Relaxed structures from a DFT study of interstitial Cu in CdSe (P63mc)

They can include metastable forms and reference structures, such as a clean host or a free molecule. Learned potentials proposed many of the starting structures, and made any amorphous part.

A periodic cell (Cd24CuSe24, charge +1), relaxed in r2SCAN+rVV10:
49
Lattice="8.6326 0 -7.0431 -4.3163 7.476 -7.0431 4.3163 7.476 7.0431" pbc="T T T"
Cu 4.348 7.498 -11.415
Se 4.303 4.971 -7.901
Se 2.144 8.721 -7.898
Se 6.473 8.716 -7.901
Cd 6.464 6.218 -7.058
Cd 4.309 9.966 -7.055
Cd 2.143 6.223 -7.05
Se 8.63 2.443 -4.441
Se 4.27 2.522 -4.439
Se 6.481 6.204 -4.42
Se -2.192 6.263 -4.443
Se 2.139 6.25 -4.414
Se 8.642 9.917 -4.447
Se 0.054 10.002 -4.441
Se 4.354 9.991 -4.419
Se 6.544 13.74 -4.445
Cd 6.346 1.321 -3.46
Cd 0.04 4.965 -3.49
Cd 4.304 5.008 -3.543
Cd 8.652 5.028 -3.502
Cd 2.196 8.742 -3.548
Cd 6.481 8.7 -3.549
Cd -2.025 8.81 -3.461
Cd 8.655 12.316 -3.464
Cd 4.303 12.457 -3.498
Se 2.151 1.242 -0.92
Se -0.015 4.971 -0.875
Se 4.311 4.982 -0.907
Se 8.631 4.972 -0.884
Se 2.158 8.714 -0.912
Se 6.467 8.715 -0.911
Se 10.776 8.712 -0.927
Se -0.004 12.447 -0.929
Se 4.31 12.462 -0.881
Cd -0.016 2.456 -0.067
Cd 10.798 6.227 -0.071
Cd 2.13 13.707 -0.071
Cd 4.288 2.499 -0.038
Cd 2.154 6.228 -0.046
Cd 6.464 6.229 -0.046
Cd 8.624 9.939 -0.037
Cd 0.014 9.967 -0.046
Cd 4.311 9.955 -0.044
Se 2.17 6.202 2.6
Se 6.52 6.252 2.601
Se 4.295 9.986 2.603
Cd 4.357 5.02 3.474
Cd 2.174 8.692 3.475
Cd 6.446 8.734 3.483

A periodic cell (Cd24CuSe24, charge -1), relaxed in r2SCAN+rVV10:
49
Lattice="8.6326 0 -7.0431 -4.3163 7.476 -7.0431 4.3163 7.476 7.0431" pbc="T T T"
Cu 4.286 7.426 -12.284
Cd 4.347 4.992 -10.481
Cd 6.493 8.73 -10.499
Cd 2.207 8.75 -10.5
Se 4.22 5.041 -7.851
Se 6.436 8.626 -7.859
Se 2.241 8.724 -7.864
Cd 6.516 6.11 -7.041
Cd 1.99 6.209 -7.029
Cd -2.566 6.434 -6.963
Cd 4.363 10.065 -7.036
Cd 6.799 13.887 -6.991
Cd 8.616 2.032 -6.945
Se 4.43 2.517 -4.479
Se -0.006 9.895 -4.491
Se 8.61 10.047 -4.477
Se 2.167 6.201 -4.367
Se 6.522 6.286 -4.376
Se 4.299 10.038 -4.372
Se 6.423 13.687 -4.26
Se 8.674 2.624 -4.24
Se -2.051 6.189 -4.244
Cd 4.37 4.991 -3.557
Cd 2.17 8.716 -3.556
Cd 6.479 8.789 -3.549
Cd 0.08 4.896 -3.352
Cd 8.682 5.116 -3.366
Cd 4.251 12.493 -3.353
Se 2.284 1.318 -1.095
Se 10.639 8.782 -1.105
Se -0.034 12.279 -1.105
Se 4.371 5.007 -0.907
Se 2.143 8.615 -0.908
Se 6.39 8.765 -0.904
Se -0.024 4.683 -0.724
Se 8.829 5.115 -0.735
Se 4.034 12.577 -0.727
Cd 4.368 2.496 -0.088
Cd 2.095 6.1 -0.074
Cd 6.55 6.25 -0.073
Cd -0.011 9.889 -0.071
Cd 4.226 10.036 -0.071
Cd 8.579 9.986 -0.073
Se 6.488 6.21 2.563
Se 2.163 6.261 2.563
Se 4.385 9.98 2.563
Cd 4.311 4.944 3.335
Cd 6.563 8.718 3.348
Cd 2.176 8.778 3.335

A periodic cell (Cd24CuSe24, charge +2, atomic moments summing to 0.7 μB), relaxed in r2SCAN+rVV10:
49
Lattice="8.6326 0 -7.0431 -4.3163 7.476 -7.0431 4.3163 7.476 7.0431" pbc="T T T"
Cu 4.347 7.496 -11.408
Se 4.308 4.972 -7.894
Se 2.151 8.727 -7.895
Se 6.48 8.718 -7.905
Cd 6.474 6.222 -7.051
Cd 4.322 9.969 -7.054
Cd 2.151 6.23 -7.049
Se 8.628 2.422 -4.454
Se -2.218 6.264 -4.454
Se 6.558 13.747 -4.456
Se 4.266 2.523 -4.442
Se 6.469 6.195 -4.421
Se 2.128 6.259 -4.419
Se 8.637 9.909 -4.447
Se 0.057 10.001 -4.446
Se 4.358 9.989 -4.422
Cd 0.042 4.952 -3.497
Cd 4.284 5.007 -3.536
Cd 8.638 5.032 -3.499
Cd 2.196 8.744 -3.535
Cd 6.476 8.685 -3.542
Cd -2.013 8.807 -3.455
Cd 4.293 12.449 -3.5
Cd 6.324 1.316 -3.446
Cd 8.635 12.293 -3.444
Se 2.156 1.251 -0.926
Se -0.01 4.986 -0.886
Se 4.314 4.985 -0.907
Se 8.635 4.973 -0.886
Se 2.161 8.718 -0.908
Se 6.466 8.714 -0.911
Se 10.779 8.718 -0.925
Se 0.006 12.452 -0.926
Se 4.323 12.464 -0.887
Cd -0.008 2.481 -0.087
Cd 10.804 6.23 -0.085
Cd 2.151 13.714 -0.086
Cd 4.293 2.505 -0.038
Cd 2.164 6.233 -0.042
Cd 6.468 6.231 -0.04
Cd 8.624 9.937 -0.033
Cd 0.021 9.974 -0.04
Cd 4.317 9.96 -0.039
Se 2.166 6.19 2.598
Se 6.516 6.251 2.6
Se 4.283 9.98 2.6
Cd 4.351 5.014 3.485
Cd 2.164 8.678 3.483
Cd 6.436 8.735 3.482

A periodic cell (Cd24CuSe24, charge +2, atomic moments summing to 0.7 μB), relaxed in r2SCAN+rVV10:
49
Lattice="8.6326 0 -7.0431 -4.3163 7.476 -7.0431 4.3163 7.476 7.0431" pbc="T T T"
Cd 4.33 5.004 -10.537
Cd 6.442 8.724 -10.543
Se 4.295 4.989 -7.906
Se 2.136 8.735 -7.895
Se 6.415 8.681 -7.904
Cd 8.511 10.015 -7.165
Cd 4.276 2.54 -6.981
Cd 8.672 2.522 -6.972
Cd -2.185 6.248 -7.034
Cd 6.465 6.193 -7.008
Cd 2.165 6.256 -7.01
Cd 4.288 9.982 -7.018
Cd 6.449 13.66 -6.964
Se 4.261 2.504 -4.356
Se 8.607 2.5 -4.35
Se 2.145 6.229 -4.364
Se 6.472 6.201 -4.381
Se -2.18 6.254 -4.405
Se -0.033 9.961 -4.386
Se 4.364 10.004 -4.375
Se 8.744 9.983 -4.436
Se 6.481 13.709 -4.346
Cd 2.171 8.755 -3.656
Cd 6.502 8.689 -3.578
Cd 6.437 1.261 -3.491
Cd -0.044 5.032 -3.506
Cd 4.301 4.994 -3.477
Cd 8.626 4.976 -3.468
Cd 4.302 12.503 -3.508
Cd 10.795 8.574 -3.196
Se 2.12 1.25 -0.899
Se -0.017 4.98 -0.876
Se 2.165 8.708 -0.87
Se 6.535 8.692 -0.929
Se -0.027 12.499 -0.894
Se 4.309 12.522 -0.873
Se 4.293 4.976 -0.846
Se 8.617 4.988 -0.844
Se 10.783 8.727 -0.665
Cd 4.472 10.033 -0.141
Cd 4.282 2.474 0.004
Cd 2.135 6.19 0.018
Cd 6.45 6.212 0.015
Cu 2.195 9.542 1.352
Se 6.446 6.226 2.644
Se 4.205 9.988 2.611
Se 2.135 6.232 2.664
Cd 4.294 4.974 3.509
Cd 6.429 8.699 3.506

A periodic cell (Cd24CuSe24, charge +1), relaxed in r2SCAN+rVV10:
49
Lattice="8.6326 0 -7.0431 -4.3163 7.476 -7.0431 4.3163 7.476 7.0431" pbc="T T T"
Cd 2.158 8.697 -10.567
Cd 4.287 5.001 -10.542
Cd 6.628 8.81 -10.269
Se 4.296 4.963 -7.91
Se 2.135 8.722 -7.929
Se 6.449 8.715 -7.733
Cd 8.515 2.591 -7.176
Cd 6.435 6.174 -6.998
Cd 2.171 6.25 -7.031
Cd -0.017 9.954 -7.04
Cd 4.245 9.992 -7.008
Cd 8.652 9.968 -6.98
Cd 6.457 13.69 -7.042
Cu -2.9 8.292 -5.684
Se 8.68 2.41 -4.429
Se 4.322 2.489 -4.38
Se 6.483 6.189 -4.368
Se -2.219 6.316 -4.419
Se 2.188 6.259 -4.396
Se 0.034 9.966 -4.39
Se 4.335 9.966 -4.378
Se 8.633 9.986 -4.357
Se 6.463 13.699 -4.409
Cd 0.02 5.041 -3.593
Cd 4.311 4.975 -3.489
Cd 8.671 4.973 -3.549
Cd 2.195 8.738 -3.491
Cd 6.487 8.699 -3.52
Cd 10.767 8.707 -3.515
Cd 4.325 12.452 -3.517
Se 2.132 1.236 -0.898
Se 4.303 4.964 -0.855
Se 8.629 4.966 -0.907
Se -0.021 5.052 -0.937
Se 2.14 8.719 -0.86
Se 6.454 8.692 -0.872
Se 10.738 8.701 -0.877
Se -0.045 12.421 -0.902
Se 4.363 12.424 -0.872
Cd 2.163 13.559 -0.122
Cd 2.161 6.23 -0.005
Cd 6.474 6.203 -0.012
Cd 4.307 9.928 0.012
Cd 8.586 9.951 0.018
Se 2.173 6.226 2.631
Se 6.487 6.219 2.642
Se 4.272 10 2.658
Cd 6.444 8.728 3.395
Cd 4.327 4.987 3.499

A periodic cell (Cd24CuSe24, charge +1), relaxed in r2SCAN+rVV10:
49
Lattice="8.6326 0 -7.0431 -4.3163 7.476 -7.0431 4.3163 7.476 7.0431" pbc="T T T"
Cd 4.317 5.014 -10.542
Se 4.29 5.03 -7.905
Se 2.114 8.74 -7.941
Se 6.448 8.749 -7.912
Cd 6.472 6.256 -7.057
Cd 4.271 9.975 -7.064
Cd 8.604 9.999 -7.065
Cd 8.517 2.562 -6.961
Cd 2.114 6.257 -7.048
Cd -2.195 6.184 -6.943
Cd 0.058 10.035 -6.95
Se 4.204 2.449 -4.439
Se 6.469 6.214 -4.405
Se 2.156 6.262 -4.412
Se 4.293 10.008 -4.41
Se 8.699 10.008 -4.413
Se 6.484 13.716 -4.411
Se 8.595 2.507 -4.338
Se -2.128 6.224 -4.324
Se 0.022 10.02 -4.328
Cd 6.499 8.754 -3.757
Cd 4.286 4.981 -3.569
Cd 4.308 12.511 -3.564
Cd 6.428 1.242 -3.54
Cd 0.05 4.968 -3.524
Cd 8.641 5.005 -3.495
Cd -2.153 8.748 -3.519
Cd 2.168 8.734 -3.496
Cd 2.186 1.213 -3.046
Se 6.429 8.762 -0.979
Se -0.014 4.995 -0.886
Se 4.296 4.989 -0.915
Se 8.618 5.006 -0.859
Se 2.121 8.712 -0.86
Se 10.798 8.723 -0.928
Se -0.008 12.492 -0.886
Se 4.274 12.519 -0.911
Se 2.131 1.282 -0.54
Cd 6.443 6.237 -0.075
Cd 4.229 10.043 -0.089
Cd 8.665 10.003 -0.133
Cd 2.145 6.216 0.003
Cd 10.781 6.241 -0.005
Cu 6.519 8.94 1.414
Se 2.161 6.226 2.638
Se 6.482 6.37 2.615
Se 4.454 9.931 2.611
Cd 4.35 5.055 3.517
Cd 2.224 8.72 3.457

A periodic cell (Cd48CuSe48, charge +1), relaxed in r2SCAN+rVV10:
97
Lattice="0 0 14.0861 12.9489 7.476 0 0 14.9521 0" pbc="T T T"
Se -0.001 2.436 2.628
Se 4.388 2.533 2.62
Se 2.171 6.191 2.647
Se 6.513 6.256 2.646
Se 0.006 9.894 2.62
Se 4.284 9.987 2.646
Se 8.572 10.008 2.621
Se 2.114 13.737 2.627
Se 6.449 13.734 2.646
Se 10.791 13.669 2.647
Se 8.675 17.461 2.645
Se 10.852 21.213 2.628
Cu 0.018 0.011 2.723
Cd 4.36 5.013 3.541
Cd 2.168 8.679 3.54
Cd 6.438 8.742 3.539
Cd 8.602 12.488 3.54
Cd 6.521 16.219 3.541
Cd 10.791 16.157 3.54
Cd 2.312 1.34 3.612
Cd 0.005 5.011 3.564
Cd 10.643 8.807 3.614
Cd 0.011 12.289 3.612
Cd 4.343 12.452 3.563
Cd 8.626 19.93 3.556
Se 0 4.977 6.184
Se 4.323 4.984 6.175
Se 8.638 4.986 6.179
Se 2.156 8.713 6.175
Se 6.469 8.726 6.174
Se 10.781 8.726 6.219
Se 0 12.448 6.218
Se 4.312 12.462 6.184
Se 8.626 12.46 6.175
Se 2.167 16.201 6.217
Se 6.479 16.202 6.175
Se 10.793 16.189 6.174
Cd 0.001 2.499 7.075
Cd 2.167 6.225 7.056
Cd 6.475 6.236 7.053
Cd 10.781 6.223 7.074
Cd 0 9.937 7.073
Cd 4.31 9.961 7.056
Cd 8.607 9.982 7.074
Cd 2.166 13.699 7.075
Cd 6.476 13.714 7.055
Cd 10.783 13.701 7.056
Cd 8.64 17.439 7.053
Cd 4.341 17.457 7.074
Se 0 2.491 9.711
Se 2.158 6.223 9.694
Se 6.479 6.23 9.692
Se 0.001 9.954 9.707
Se 4.312 9.969 9.694
Se 8.622 9.973 9.708
Se 2.16 13.704 9.711
Se 6.47 13.707 9.694
Se 10.791 13.699 9.694
Se 4.325 17.447 9.708
Se 8.637 17.445 9.692
Se 10.789 21.178 9.709
Cd -0.001 4.988 10.575
Cd 4.32 4.99 10.565
Cd 2.163 8.712 10.566
Cd 6.465 8.719 10.566
Cd 10.781 8.724 10.555
Cd 0 12.448 10.554
Cd 4.322 12.455 10.574
Cd 8.628 12.467 10.567
Cd 2.165 16.201 10.559
Cd 6.484 16.196 10.565
Cd 10.785 16.189 10.566
Cd 8.626 19.93 10.573
Se 0 4.986 13.224
Se 4.322 4.989 13.211
Se 2.162 8.709 13.212
Se 6.463 8.721 13.211
Se 10.78 8.722 13.206
Se -0.001 12.447 13.205
Se 4.322 12.454 13.223
Se 8.626 12.465 13.213
Se 2.165 16.2 13.209
Se 6.484 16.197 13.21
Se 10.787 16.186 13.211
Se 8.625 19.929 13.222
Cd 12.945 9.964 14.025
Cd 2.158 13.701 14.024
Cd 10.788 21.176 14.027
Cd 2.165 6.223 14.083
Cd 6.473 6.236 14.083
Cd 0.001 9.95 14.055
Cd 4.31 9.961 14.084
Cd 8.619 9.972 14.055
Cd 6.476 13.712 14.083
Cd 10.784 13.7 14.084
Cd 4.329 17.449 14.054
Cd 8.639 17.435 14.083

A periodic cell (Cd24CuSe24, charge +1), relaxed in r2SCAN+rVV10:
49
Lattice="8.6326 0 -7.0431 -4.3163 7.476 -7.0431 4.3163 7.476 7.0431" pbc="T T T"
Cd 4.343 5.005 -10.567
Cd 6.46 8.72 -10.495
Se 2.099 8.851 -7.963
Se 4.299 5.069 -7.917
Se 6.444 8.753 -7.87
Cd 2.095 6.275 -7.113
Cd -2.192 6.24 -7.02
Cd 6.483 6.261 -7.029
Cd 4.301 10.026 -7.02
Cd 8.633 9.973 -7.026
Cd -0.135 9.9 -6.753
Se 2.12 6.31 -4.457
Se 4.32 2.526 -4.448
Se 8.696 2.54 -4.428
Se -2.15 6.265 -4.388
Se 6.514 6.284 -4.392
Se 4.326 10.002 -4.389
Se 8.654 9.993 -4.382
Se 6.475 13.686 -4.394
Se 0.009 10.002 -4.214
Cd 6.588 1.223 -3.662
Cd 4.292 5.149 -3.624
Cd 2.167 1.265 -3.527
Cd 0.004 5.018 -3.535
Cd 8.662 5.018 -3.519
Cd 2.213 8.752 -3.463
Cd 6.488 8.776 -3.517
Cd 4.298 12.485 -3.504
Cu 5.003 2.933 -2.199
Se 2.142 1.246 -0.876
Se 4.35 4.921 -0.885
Se -0.017 4.999 -0.896
Se 8.635 5.012 -0.887
Se 6.45 8.735 -0.866
Se 10.791 8.729 -0.876
Se -0.013 12.467 -0.853
Se 4.275 12.473 -0.871
Se 2.174 8.719 -0.837
Cd 8.625 10.02 -0.171
Cd -0.008 2.514 -0.029
Cd 2.129 6.216 -0.016
Cd 6.496 6.244 0
Cd 10.784 6.239 0.007
Cd 4.312 9.993 0.042
Se 2.177 6.253 2.622
Se 6.48 6.263 2.637
Se 4.332 9.998 2.672
Cd 2.174 8.737 3.516
Cd 4.327 5.069 3.56

A periodic cell (Cd24CuSe24, charge +1), relaxed in r2SCAN+rVV10:
49
Lattice="8.6326 0 -7.0431 -4.3163 7.476 -7.0431 4.3163 7.476 7.0431" pbc="T T T"
Cd 4.357 5.048 -10.595
Se 4.293 4.969 -7.952
Se 2.185 8.742 -7.977
Se 6.499 8.738 -7.96
Cd 6.459 6.236 -7.164
Cd -2.135 6.258 -7.088
Cd 2.149 6.254 -7.086
Cd 4.338 9.975 -7.098
Se 4.332 2.435 -4.511
Se 0.034 10 -4.472
Se 4.325 10.018 -4.458
Se 8.664 2.529 -4.431
Se -2.13 6.276 -4.442
Se 2.141 6.274 -4.447
Se 6.501 6.252 -4.446
Se 8.731 10.026 -4.444
Se 6.507 13.736 -4.43
Cd 4.229 4.895 -3.715
Cd 6.545 8.872 -3.709
Cd 6.521 1.276 -3.568
Cd 8.681 5.011 -3.561
Cd -2.121 8.762 -3.568
Cd 2.183 8.763 -3.566
Cd 2.16 1.303 -3.538
Cd -0.002 5.014 -3.549
Cd 4.396 12.478 -3.516
Cu 5.681 6.668 -2.213
Se 4.36 5.075 -0.957
Se 6.424 8.652 -0.966
Se 2.183 1.288 -0.905
Se 0.012 4.999 -0.901
Se 8.672 4.993 -0.913
Se 2.16 8.748 -0.932
Se 10.832 8.712 -0.924
Se 0.024 12.481 -0.902
Se 4.333 12.459 -0.891
Cd 4.357 2.501 -0.068
Cd 8.658 9.929 -0.122
Cd 0.015 2.507 -0.024
Cd 10.822 6.232 -0.022
Cd 2.155 6.277 -0.048
Cd 0.016 9.992 -0.042
Cd 4.307 9.969 -0.032
Cd 6.617 6.156 0.227
Se 2.188 6.251 2.588
Se 4.344 10.005 2.601
Se 6.498 6.244 2.768
Cd 4.296 4.975 3.513
Cd 2.221 8.724 3.488

A periodic cell (Cd24CuSe24, charge +2, net moment 1 μB), relaxed in HSE06:
49
Lattice="8.6326 0 -7.0431 -4.3163 7.476 -7.0431 4.3163 7.476 7.0431" pbc="T T T"
Cu 4.349 7.497 -11.431
Se 4.307 4.972 -7.902
Se 2.152 8.726 -7.902
Se 6.478 8.717 -7.91
Cd 2.153 6.229 -7.05
Cd 6.471 6.222 -7.051
Cd 4.322 9.967 -7.055
Se 8.628 2.432 -4.445
Se 4.26 2.531 -4.443
Se 6.47 6.195 -4.419
Se -2.212 6.259 -4.446
Se 2.127 6.262 -4.418
Se 8.637 9.901 -4.447
Se 0.067 10.007 -4.447
Se 4.36 9.994 -4.42
Se 6.557 13.749 -4.446
Cd 6.309 1.324 -3.451
Cd 0.05 4.947 -3.497
Cd 4.282 5.013 -3.535
Cd 8.637 5.041 -3.497
Cd 2.203 8.743 -3.533
Cd 6.475 8.681 -3.539
Cd -1.998 8.813 -3.46
Cd 4.287 12.446 -3.499
Cd 8.63 12.276 -3.448
Se 2.153 1.25 -0.92
Se -0.013 4.988 -0.885
Se 4.312 4.986 -0.906
Se 8.631 4.972 -0.884
Se 2.16 8.718 -0.907
Se 6.466 8.713 -0.909
Se 10.778 8.715 -0.92
Se 0.004 12.452 -0.92
Se 4.325 12.461 -0.888
Cd -0.011 2.485 -0.088
Cd 10.799 6.226 -0.085
Cd 2.157 13.71 -0.089
Cd 4.293 2.505 -0.043
Cd 2.164 6.233 -0.041
Cd 6.465 6.231 -0.041
Cd 8.622 9.936 -0.036
Cd 0.022 9.971 -0.04
Cd 4.317 9.955 -0.039
Se 2.168 6.187 2.602
Se 6.521 6.253 2.602
Se 4.283 9.983 2.602
Cd 4.356 5.017 3.486
Cd 2.168 8.675 3.484
Cd 6.434 8.737 3.482

A periodic cell (Cd24CuSe24, charge +1), relaxed in HSE06:
49
Lattice="8.6326 0 -7.0431 -4.3163 7.476 -7.0431 4.3163 7.476 7.0431" pbc="T T T"
Cu 4.345 7.495 -11.434
Se 4.302 4.97 -7.907
Se 2.144 8.72 -7.904
Se 6.472 8.714 -7.908
Cd 2.143 6.223 -7.052
Cd 6.463 6.216 -7.056
Cd 4.31 9.963 -7.056
Se 4.266 2.53 -4.439
Se 8.631 2.452 -4.435
Se 6.481 6.203 -4.418
Se -2.187 6.258 -4.436
Se 2.14 6.255 -4.415
Se 8.642 9.909 -4.445
Se 0.065 10.008 -4.441
Se 4.359 9.993 -4.418
Se 6.537 13.738 -4.439
Cd 6.338 1.328 -3.466
Cd 0.048 4.963 -3.497
Cd 4.301 5.012 -3.54
Cd 8.651 5.036 -3.504
Cd 2.204 8.744 -3.545
Cd 6.481 8.694 -3.545
Cd -2.01 8.814 -3.468
Cd 8.651 12.303 -3.469
Cd 4.3 12.455 -3.504
Se 2.147 1.242 -0.915
Se -0.018 4.977 -0.881
Se 4.308 4.981 -0.905
Se 8.625 4.969 -0.886
Se 2.155 8.713 -0.908
Se 6.463 8.713 -0.908
Se 10.775 8.709 -0.92
Se -0.004 12.45 -0.921
Se 4.314 12.457 -0.886
Cd -0.017 2.471 -0.069
Cd 10.79 6.22 -0.071
Cd 2.143 13.701 -0.071
Cd 4.287 2.497 -0.038
Cd 2.154 6.226 -0.044
Cd 6.46 6.227 -0.043
Cd 8.621 9.937 -0.037
Cd 0.013 9.967 -0.043
Cd 4.31 9.953 -0.041
Se 2.174 6.201 2.602
Se 6.52 6.257 2.603
Se 4.293 9.989 2.605
Cd 4.363 5.021 3.478
Cd 2.176 8.689 3.479
Cd 6.444 8.739 3.484

A periodic cell (Cd24CuSe24, net moment 1 μB), relaxed in HSE06:
49
Lattice="8.6326 0 -7.0431 -4.3163 7.476 -7.0431 4.3163 7.476 7.0431" pbc="T T T"
Cu 4.363 7.504 -11.383
Se 4.299 4.964 -7.914
Se 2.141 8.718 -7.916
Se 6.47 8.712 -7.912
Cd 2.143 6.223 -7.06
Cd 6.458 6.214 -7.061
Cd 4.305 9.955 -7.057
Se 4.265 2.533 -4.441
Se 8.642 2.462 -4.446
Se 6.477 6.204 -4.423
Se -2.175 6.258 -4.44
Se 2.145 6.259 -4.422
Se 8.638 9.906 -4.441
Se 0.079 10.013 -4.446
Se 4.357 9.992 -4.42
Se 6.537 13.739 -4.446
Cd 6.349 1.331 -3.484
Cd 0.05 4.971 -3.503
Cd 4.296 5.016 -3.541
Cd 8.643 5.032 -3.503
Cd 2.209 8.742 -3.537
Cd 6.473 8.69 -3.543
Cd -1.998 8.823 -3.475
Cd 8.653 12.311 -3.482
Cd 4.322 12.46 -3.512
Se 2.145 1.241 -0.919
Se -0.018 4.98 -0.885
Se 4.3 4.981 -0.905
Se 8.616 4.964 -0.884
Se 2.155 8.713 -0.902
Se 6.455 8.706 -0.906
Se 10.77 8.708 -0.919
Se -0.005 12.446 -0.918
Se 4.314 12.453 -0.89
Cd -0.021 2.475 -0.075
Cd 10.784 6.216 -0.073
Cd 2.145 13.702 -0.069
Cd 4.286 2.495 -0.043
Cd 2.15 6.226 -0.03
Cd 6.454 6.222 -0.03
Cd 8.612 9.934 -0.036
Cd 0.008 9.964 -0.037
Cd 4.308 9.956 -0.029
Se 2.171 6.202 2.611
Se 6.522 6.25 2.61
Se 4.297 9.986 2.612
Cd 4.36 5.023 3.486
Cd 2.173 8.693 3.484
Cd 6.449 8.733 3.483

A periodic cell (Cd24CuSe24, charge -1), relaxed in HSE06:
49
Lattice="8.6326 0 -7.0431 -4.3163 7.476 -7.0431 4.3163 7.476 7.0431" pbc="T T T"
Cu 4.285 7.429 -12.298
Cd 4.343 4.989 -10.479
Cd 6.495 8.727 -10.492
Cd 2.208 8.758 -10.493
Se 4.23 5.028 -7.851
Se 6.447 8.633 -7.856
Se 2.231 8.735 -7.857
Cd 8.623 2.047 -6.956
Cd 6.51 6.117 -7.03
Cd 2.008 6.217 -7.017
Cd -2.55 6.428 -6.974
Cd 4.369 10.059 -7.028
Cd 6.786 13.884 -6.998
Se 4.417 2.512 -4.473
Se -0.01 9.908 -4.479
Se 8.62 10.037 -4.471
Se 2.159 6.198 -4.358
Se 6.529 6.275 -4.37
Se 4.299 10.029 -4.364
Se 8.68 2.598 -4.255
Se -2.079 6.195 -4.254
Se 6.438 13.702 -4.266
Cd 4.369 4.992 -3.559
Cd 2.16 8.714 -3.555
Cd 6.484 8.783 -3.555
Cd 0.067 4.897 -3.364
Cd 8.693 5.107 -3.38
Cd 4.238 12.491 -3.368
Se 2.269 1.307 -1.078
Se 10.663 8.772 -1.086
Se -0.036 12.305 -1.085
Se 4.373 5 -0.912
Se 2.132 8.623 -0.91
Se 6.401 8.768 -0.911
Se 8.807 5.098 -0.758
Se -0.023 4.725 -0.746
Se 4.078 12.561 -0.75
Cd 4.355 2.496 -0.081
Cd 2.107 6.104 -0.072
Cd 6.547 6.254 -0.074
Cd -0.014 9.905 -0.071
Cd 4.224 10.023 -0.069
Cd 8.591 9.98 -0.073
Se 6.48 6.219 2.564
Se 2.167 6.256 2.56
Se 4.369 9.976 2.566
Cd 4.308 4.953 3.35
Cd 2.176 8.768 3.348
Cd 6.549 8.723 3.358

A periodic cell (Cd24CuSe24, charge +2, net moment 1 μB), relaxed in DD-RSH-CAM:
49
Lattice="8.6326 0 -7.0431 -4.3163 7.476 -7.0431 4.3163 7.476 7.0431" pbc="T T T"
Cu 4.345 7.495 -11.455
Se 4.307 4.973 -7.908
Se 2.153 8.725 -7.909
Se 6.478 8.717 -7.915
Cd 6.472 6.222 -7.052
Cd 4.322 9.968 -7.055
Cd 2.153 6.23 -7.05
Se 8.629 2.448 -4.432
Se 4.253 2.533 -4.444
Se 6.473 6.194 -4.419
Se -2.196 6.252 -4.433
Se 2.13 6.259 -4.417
Se 8.636 9.895 -4.448
Se 0.072 10.01 -4.449
Se 4.358 9.991 -4.42
Se 6.537 13.738 -4.432
Cd 6.314 1.325 -3.463
Cd 0.043 4.955 -3.502
Cd 4.283 5.013 -3.537
Cd 8.639 5.031 -3.503
Cd 2.203 8.741 -3.536
Cd 6.473 8.679 -3.541
Cd -2 8.813 -3.47
Cd 8.633 12.279 -3.461
Cd 4.291 12.448 -3.505
Se 2.149 1.248 -0.917
Se -0.013 4.987 -0.888
Se 4.312 4.985 -0.907
Se 8.631 4.972 -0.887
Se 2.16 8.718 -0.907
Se 6.466 8.714 -0.909
Se 10.782 8.713 -0.918
Se 0.004 12.458 -0.918
Se 4.324 12.461 -0.89
Cd -0.01 2.49 -0.07
Cd 10.796 6.225 -0.068
Cd 2.161 13.708 -0.071
Cd 4.295 2.503 -0.042
Cd 2.163 6.232 -0.039
Cd 6.468 6.23 -0.039
Cd 8.626 9.939 -0.036
Cd 0.02 9.975 -0.04
Cd 4.317 9.959 -0.037
Se 2.167 6.191 2.603
Se 6.517 6.253 2.603
Se 4.283 9.985 2.603
Cd 4.354 5.017 3.486
Cd 2.168 8.675 3.485
Cd 6.431 8.736 3.484

A periodic cell (Cd24CuSe24, charge +1), relaxed in DD-RSH-CAM:
49
Lattice="8.6326 0 -7.0431 -4.3163 7.476 -7.0431 4.3163 7.476 7.0431" pbc="T T T"
Cu 4.344 7.494 -11.454
Se 4.302 4.972 -7.911
Se 2.146 8.719 -7.909
Se 6.47 8.713 -7.912
Cd 2.143 6.223 -7.051
Cd 6.463 6.216 -7.055
Cd 4.309 9.964 -7.055
Se 4.259 2.534 -4.442
Se 8.632 2.462 -4.425
Se 6.481 6.203 -4.417
Se -2.178 6.253 -4.426
Se 2.14 6.256 -4.414
Se 8.642 9.901 -4.447
Se 0.072 10.012 -4.444
Se 4.358 9.992 -4.417
Se 6.528 13.732 -4.428
Cd 6.332 1.331 -3.472
Cd 0.048 4.963 -3.5
Cd 4.3 5.014 -3.54
Cd 8.651 5.035 -3.507
Cd 2.205 8.743 -3.544
Cd 6.479 8.692 -3.545
Cd -2.004 8.818 -3.473
Cd 8.651 12.296 -3.475
Cd 4.299 12.455 -3.506
Se 2.144 1.24 -0.911
Se -0.018 4.979 -0.883
Se 4.308 4.981 -0.904
Se 8.624 4.968 -0.888
Se 2.155 8.713 -0.908
Se 6.464 8.714 -0.908
Se 10.778 8.708 -0.916
Se -0.004 12.453 -0.917
Se 4.316 12.456 -0.887
Cd -0.017 2.478 -0.064
Cd 10.786 6.217 -0.064
Cd 2.148 13.698 -0.065
Cd 4.287 2.497 -0.04
Cd 2.154 6.226 -0.044
Cd 6.46 6.228 -0.043
Cd 8.622 9.938 -0.038
Cd 0.012 9.967 -0.045
Cd 4.31 9.953 -0.041
Se 2.174 6.201 2.603
Se 6.52 6.257 2.603
Se 4.293 9.989 2.605
Cd 4.363 5.023 3.48
Cd 2.178 8.687 3.48
Cd 6.441 8.738 3.485
